Relaxed structures: ScGaAl6N8

One point defect at a time was put into ScGaAl6N8: N vacancy (site 2 of 8); Al vacancy (site 1 of 6); Al vacancy (site 5 of 6). The perfect cell has 32 atoms. Its lattice was held, and the atoms relaxed.

ScGaAl6N8 (Pm), relaxed in HSE06:
{"group": "Pm", "cell": {"a": 5.031, "b": 3.161, "c": 11.014, "beta": 90.19}, "sites": [["Al", "1a", 0.0027, 0, 0.6653], ["Al", "1a", 0.5045, 0, 0.8238], ["Al", "1a", 0.9968, 0, 0.171], ["Al", "1b", 0.0019, 0.5, 0.9102], ["Al", "1b", 0.5022, 0.5, 0.5857], ["Al", "1b", 0.9997, 0.5, 0.4202], ["Ga", "1a", 0.4985, 0, 0.3429], ["N", "1a", 0.1098, 0, 0.3367], ["N", "1a", 0.1246, 0, 0.8304], ["N", "1a", 0.6228, 0, 0.6625], ["N", "1a", 0.6257, 0, 0.1797], ["N", "1b", 0.0874, 0.5, 0.0814], ["N", "1b", 0.1223, 0.5, 0.5845], ["N", "1b", 0.6244, 0.5, 0.4259], ["N", "1b", 0.6264, 0.5, 0.8991], ["Sc", "1b", 0.5104, 0.5, 0.0805]]}

A neutral N vacancy (site 2 of 8) in ScGaAl6N8 (Pm), 32-atom cell, spin-polarized, relaxed in r2SCAN:
31
Lattice="-5.0408 -3.1626 -0.0079 5.0408 -3.1626 0.0079 0.017 -3.1626 11.0187" pbc="T T T"
Al 0.01 -4.743 0.977
Al 0.01 -1.582 0.977
N -1.892 -4.743 1.074
N -1.892 -1.583 1.074
N 0.621 -6.325 1.861
Al -2.502 -3.163 1.926
N 0.616 -3.163 1.864
Al 2.531 -3.163 1.914
Al 0.001 -6.325 3.681
N -1.917 -3.163 3.724
Al -0.001 -3.163 3.69
N 3.125 -3.163 3.708
Al -2.524 -4.757 4.579
N -4.439 -4.74 4.572
N 0.602 -4.748 4.58
Al 2.517 -4.731 4.587
Al -0.013 -7.906 6.389
N -1.908 -4.767 6.355
Al -0.013 -4.744 6.389
N 3.133 -4.72 6.362
Ga 2.52 -6.325 7.245
N 0.55 -6.325 7.33
N 0.523 -3.163 7.284
Ga -2.508 -6.325 7.426
N 3.185 -6.325 9.065
Al 0.029 -3.163 9.105
Al 0.092 -6.325 9.174
N 0.49 -7.928 10.108
Sc -2.367 -4.83 10.064
N 0.49 -4.722 10.108
Sc 2.674 -4.658 10.072

A neutral N vacancy (site 2 of 8) in ScGaAl6N8 (Pm), 32-atom cell, spin-polarized, relaxed in PBEsol (doubtful):
31
Lattice="-5.0374 -3.1655 -0.0082 5.0374 -3.1655 0.0082 0.0176 -3.1655 11.0296" pbc="T T T"
Al 0.012 -4.745 0.972
Al 0.012 -1.586 0.972
N -1.897 -4.745 1.061
N -1.897 -1.586 1.061
N 0.612 -6.331 1.862
Al -2.507 -3.165 1.925
N 0.611 -3.165 1.869
Al 2.527 -3.165 1.914
Al 0 -6.331 3.684
N -1.921 -3.165 3.728
Al -0.002 -3.165 3.694
N 3.12 -3.165 3.71
Al -2.523 -4.762 4.586
N 0.598 -4.752 4.585
N -4.439 -4.745 4.577
Al 2.514 -4.734 4.594
Al -0.009 -7.912 6.399
N -1.908 -4.776 6.368
Al -0.009 -4.749 6.399
N 3.13 -4.72 6.377
N 0.554 -6.331 7.334
Ga 2.52 -6.331 7.256
N 0.53 -3.165 7.293
Ga -2.504 -6.331 7.443
N 3.191 -6.331 9.068
Al 0.051 -3.165 9.121
Al 0.088 -6.331 9.176
N 0.492 -7.934 10.118
Sc -2.362 -4.818 10.078
N 0.492 -4.728 10.118
Sc 2.676 -4.678 10.086

A neutral Al vacancy (site 1 of 6) in ScGaAl6N8 (Pm), 32-atom cell, spin-polarized, relaxed in r2SCAN (doubtful: the cell, or its vacuum, may be too small for this result):
31
Lattice="-5.0408 -3.1626 -0.0079 5.0408 -3.1626 0.0079 0.017 -3.1626 11.0187" pbc="T T T"
Al 0.008 -4.834 1.086
N -1.866 -4.737 1.115
N -1.866 -1.588 1.115
Al 0.008 -1.491 1.086
N 0.637 -3.163 1.799
Al -2.498 -3.163 1.949
Al 2.548 -3.163 1.92
N 0.641 -6.325 2.038
Al 0.007 -3.163 3.648
N -1.892 -3.163 3.721
N 3.117 -3.163 3.721
Al -0.013 -6.325 3.758
N -4.434 -4.77 4.548
Al -2.528 -4.745 4.549
N 0.607 -4.718 4.556
Al 2.512 -4.742 4.557
Al -0.04 -7.959 6.328
N 3.13 -4.752 6.314
N -1.911 -4.736 6.306
Al -0.04 -4.691 6.328
N 0.563 -6.325 6.99
Ga 2.459 -6.325 7.213
Ga -2.445 -6.325 7.279
N 0.573 -3.163 7.258
Al -0.159 -3.163 8.942
N -1.708 -6.325 9.022
N 3.047 -6.325 9.003
Sc -2.418 -4.821 10.1
Sc 2.623 -4.666 10.108
N 0.601 -8.649 10.401
N 0.601 -4.001 10.401

A neutral Al vacancy (site 1 of 6) in ScGaAl6N8 (Pm), 32-atom cell, spin-polarized, relaxed in PBEsol (doubtful: the cell, or its vacuum, may be too small for this result):
31
Lattice="-5.0374 -3.1655 -0.0082 5.0374 -3.1655 0.0082 0.0176 -3.1655 11.0296" pbc="T T T"
Al 0.013 -4.838 1.084
N -1.866 -4.742 1.097
N -1.866 -1.589 1.097
Al 0.013 -1.493 1.084
N 0.637 -3.165 1.792
Al -2.496 -3.165 1.943
Al 2.55 -3.165 1.918
N 0.639 -6.331 2.04
N -1.892 -3.165 3.718
Al 0.008 -3.165 3.652
N 3.112 -3.165 3.722
Al -0.013 -6.331 3.768
N -4.434 -4.775 4.551
Al -2.528 -4.747 4.555
N 0.604 -4.721 4.559
Al 2.51 -4.749 4.563
Al -0.034 -7.953 6.344
N 3.123 -4.762 6.326
N -1.915 -4.734 6.318
Al -0.034 -4.709 6.344
N 0.536 -6.331 7.042
Ga 2.425 -6.331 7.224
Ga -2.441 -6.331 7.276
N 0.585 -3.165 7.261
Al -0.16 -3.165 8.937
N -1.695 -6.331 9.031
N 3.04 -6.331 9.023
Sc -2.418 -4.822 10.108
Sc 2.62 -4.674 10.116
N 0.624 -8.687 10.417
N 0.624 -3.975 10.417

A neutral Al vacancy (site 1 of 6) in ScGaAl6N8 (Pm), 32-atom cell, spin-polarized, relaxed in HSE06 (doubtful: the cell, or its vacuum, may be too small for this result):
31
Lattice="-5.0307 -3.161 -0.0082 5.0307 -3.161 0.0082 0.0176 -3.161 11.0142" pbc="T T T"
Al 0.008 -4.835 1.087
N -1.864 -4.735 1.113
N -1.864 -1.587 1.113
Al 0.008 -1.487 1.087
N 0.635 -3.161 1.794
Al -2.491 -3.161 1.949
Al 2.544 -3.161 1.92
N 0.641 -6.322 2.042
Al 0.01 -3.161 3.64
N -1.886 -3.161 3.721
N 3.111 -3.161 3.719
Al -0.013 -6.322 3.757
N -4.424 -4.768 4.544
Al -2.52 -4.743 4.545
N 0.607 -4.715 4.553
Al 2.51 -4.74 4.553
Al -0.041 -7.963 6.316
N -1.907 -4.736 6.301
Al -0.041 -4.681 6.316
N 3.124 -4.747 6.31
N 0.573 -6.322 6.967
Ga 2.473 -6.322 7.209
Ga -2.438 -6.322 7.282
N 0.567 -3.161 7.256
Al -0.163 -3.161 8.943
N -1.722 -6.322 9.026
N 3.034 -6.322 9.004
Sc -2.417 -4.823 10.098
Sc 2.614 -4.66 10.106
N 0.604 -8.668 10.41
N 0.604 -3.976 10.41

A neutral Al vacancy (site 5 of 6) in ScGaAl6N8 (Pm), 32-atom cell, spin-polarized, relaxed in r2SCAN:
31
Lattice="-5.0408 -3.1626 -0.0079 5.0408 -3.1626 0.0079 0.017 -3.1626 11.0187" pbc="T T T"
Al 0.035 -4.772 0.96
Al 0.035 -1.553 0.96
N -1.815 -4.581 1.052
N -1.815 -1.744 1.052
N 0.623 -6.325 1.873
N 0.436 -3.163 1.859
Al -2.517 -3.163 1.983
Al 0.035 -6.325 3.668
N -1.919 -3.163 3.749
Al -0.002 -3.163 3.704
N 3.209 -3.163 3.921
Al 2.504 -4.77 4.579
N -4.424 -4.746 4.567
Al -2.537 -4.718 4.571
N 0.616 -4.742 4.575
N -1.885 -4.745 6.322
N 3.156 -4.743 6.33
Al 0.004 -7.904 6.387
Al 0.004 -4.746 6.387
Ga -2.522 -6.325 7.237
N 0.566 -6.325 7.303
Ga 2.52 -6.325 7.256
N 0.565 -3.163 7.292
N -1.864 -6.325 9.015
N 3.19 -6.325 9.031
Al 0.003 -6.325 9.136
Al 0.013 -3.163 9.119
N 0.474 -7.914 10.102
Sc -2.439 -4.747 10.13
N 0.474 -4.736 10.102
Sc 2.602 -4.741 10.138

A neutral Al vacancy (site 5 of 6) in ScGaAl6N8 (Pm), 32-atom cell, spin-polarized, relaxed in PBEsol:
31
Lattice="-5.0374 -3.1655 -0.0082 5.0374 -3.1655 0.0082 0.0176 -3.1655 11.0296" pbc="T T T"
Al 0.046 -4.773 0.964
N -1.816 -4.586 1.042
N -1.816 -1.745 1.042
Al 0.046 -1.558 0.964
N 0.625 -6.331 1.875
N 0.437 -3.165 1.862
Al -2.511 -3.165 1.993
Al 0.017 -6.331 3.674
Al 0.007 -3.165 3.706
N -1.913 -3.165 3.758
N 3.195 -3.165 3.908
Al 2.505 -4.764 4.577
N -4.425 -4.748 4.573
Al -2.532 -4.733 4.568
N 0.612 -4.749 4.581
N -1.889 -4.749 6.336
N 3.148 -4.748 6.344
Al 0.004 -7.911 6.39
Al 0.004 -4.751 6.39
Ga -2.522 -6.331 7.244
N 0.563 -6.331 7.313
Ga 2.514 -6.331 7.261
N 0.564 -3.165 7.3
N -1.869 -6.331 9.032
N 3.181 -6.331 9.043
Al 0.009 -6.331 9.146
Al 0.018 -3.165 9.127
N 0.483 -7.921 10.113
Sc -2.436 -4.749 10.142
N 0.483 -4.741 10.113
Sc 2.602 -4.747 10.15

A neutral Al vacancy (site 5 of 6) in ScGaAl6N8 (Pm), 32-atom cell, spin-polarized, relaxed in HSE06:
31
Lattice="-5.0307 -3.161 -0.0082 5.0307 -3.161 0.0082 0.0176 -3.161 11.0142" pbc="T T T"
Al 0.033 -4.769 0.956
N -1.812 -4.57 1.048
N -1.812 -1.752 1.048
Al 0.033 -1.553 0.956
N 0.617 -6.322 1.871
N 0.433 -3.161 1.858
Al -2.515 -3.161 1.982
Al 0.043 -6.322 3.666
N -1.921 -3.161 3.749
Al -0.009 -3.161 3.705
N 3.204 -3.161 3.926
Al 2.497 -4.772 4.584
N -4.418 -4.744 4.564
Al -2.534 -4.711 4.576
N 0.613 -4.739 4.572
N -1.883 -4.742 6.319
N 3.148 -4.741 6.327
Al 0.003 -7.9 6.386
Al 0.003 -4.744 6.386
Ga -2.514 -6.322 7.232
N 0.567 -6.322 7.299
Ga 2.521 -6.322 7.257
N 0.564 -3.161 7.287
N -1.859 -6.322 9.009
N 3.183 -6.322 9.035
Al 0.006 -6.322 9.131
Al 0.014 -3.161 9.115
N 0.48 -7.911 10.097
Sc -2.429 -4.749 10.122
N 0.48 -4.733 10.097
Sc 2.601 -4.734 10.13
